Relaxed structures: Al3PAs2

One point defect at a time was put into Al3PAs2: P vacancy; As vacancy (site 1 of 2); Al vacancy (site 2 of 3). The perfect cell has 36 atoms. Its lattice was held, and the atoms relaxed.

A neutral P vacancy in Al3PAs2 (Cc), 36-atom cell, spin-polarized, relaxed in PBEsol (VASP):
35
Lattice="-5.951 5.9494 2.8028 -5.9493 -5.9511 -2.8028 0 -0.0012 11.2134" pbc="T T T"
Al -1.937 -0.035 -0.015
Al -5.948 -4.08 0.073
As -5.941 -1.984 1.391
As -9.92 1.959 1.416
P -5.969 2.049 1.371
As -1.972 1.963 1.414
Al -3.877 -1.971 2.736
Al -7.965 -2.017 2.793
Al -7.865 2.039 2.799
Al -4.048 1.989 2.764
P -7.927 -3.936 4.187
As -3.967 -3.938 4.191
As -7.941 -0.007 4.201
As -3.953 -0.012 4.208
P -7.886 3.975 4.17
As -4.016 3.98 4.172
Al -5.998 -3.537 5.553
Al -5.954 -0.439 5.633
Al -9.967 -0.026 5.598
Al -1.945 0.026 5.638
Al -6.002 3.899 5.621
As -5.943 -5.724 6.908
As -5.943 1.779 6.961
P -5.972 5.852 7.043
As -9.781 -1.993 7.054
As -2.109 -1.99 7.053
Al -7.639 -1.95 8.442
Al -4.27 -1.991 8.411
Al -7.917 1.941 8.43
Al -3.923 1.989 8.364
P -7.906 -0.001 9.807
As -3.99 0.009 9.815
Al -9.896 0.01 11.134
Al -6.001 0.076 11.223
Al -5.951 4.031 11.224

A neutral As vacancy (site 1 of 2) in Al3PAs2 (Cc), 36-atom cell, spin-polarized, relaxed in PBEsol (VASP):
35
Lattice="-5.951 5.9494 2.8028 -5.9493 -5.9511 -2.8028 0 -0.0012 11.2134" pbc="T T T"
As -7.869 -3.912 -1.296
As -4.099 -3.901 -1.223
Al -1.926 -0.001 0.086
Al -9.91 0.06 0.064
Al -6.057 -3.667 0.457
P -5.969 -5.895 1.418
P -5.985 1.972 1.393
Al -7.738 -2.216 2.549
Al -4 -2.034 2.597
Al -7.91 2.002 2.797
Al -4.033 1.987 2.752
As -7.876 -0.143 4.041
As -3.971 -0.062 4.117
P -7.9 3.954 4.184
As -3.981 3.959 4.204
Al -9.921 -0.062 5.492
Al -5.994 -3.933 5.57
Al -5.954 -0.068 5.575
Al -1.951 -0.015 5.593
Al -6.001 4.06 5.628
As -9.93 1.961 6.919
As -9.883 -1.994 7.005
P -5.965 -1.986 6.999
As -2.02 -2.017 7.024
As -5.948 1.978 6.975
P -1.962 1.951 6.954
Al -3.904 1.991 8.347
Al -4.045 -2.016 8.423
Al -7.88 -1.95 8.437
Al -7.938 1.93 8.417
As -11.879 0.01 9.806
As -3.934 0.006 9.835
P -7.954 -0.002 9.857
Al -5.978 0.113 11.156
Al -5.949 3.92 11.222

A neutral Al vacancy (site 2 of 3) in Al3PAs2 (Cc), 36-atom cell, spin-polarized, relaxed in PBEsol (VASP):
35
Lattice="-5.951 5.9494 2.8028 -5.9493 -5.9511 -2.8028 0 -0.0012 11.2134" pbc="T T T"
Al -5.98 -4.056 -0.06
As -1.966 1.815 1.197
As -5.958 -2.011 1.355
P -1.961 -1.942 1.365
As -9.876 1.992 1.403
P -5.977 1.981 1.396
Al -3.889 -1.994 2.715
Al -3.972 1.937 2.668
Al -7.935 -2.044 2.807
Al -7.874 2.062 2.838
P -7.925 -3.966 4.207
As -3.999 -3.972 4.219
As -7.945 -0.01 4.197
As -3.951 -0.007 4.173
P -0.017 -0.011 4.172
As -3.965 3.932 4.155
Al -9.989 0.005 5.564
Al -5.943 -0.038 5.622
Al -1.933 0.045 5.594
Al -6.015 4.001 5.559
Al -6.029 -3.911 5.655
P -5.952 -1.951 7.023
As -1.996 -1.972 7.012
As -9.926 -1.949 7.042
As -5.937 1.984 7.014
Al -7.881 -1.969 8.416
Al -4.005 -1.926 8.432
Al -7.938 1.933 8.439
Al -3.902 1.977 8.43
P -7.915 -0.015 9.805
As -3.848 0.041 9.932
As -0.121 0.061 9.931
Al -9.887 0.006 11.174
Al -5.965 0.048 11.203
Al -5.997 3.971 11.307
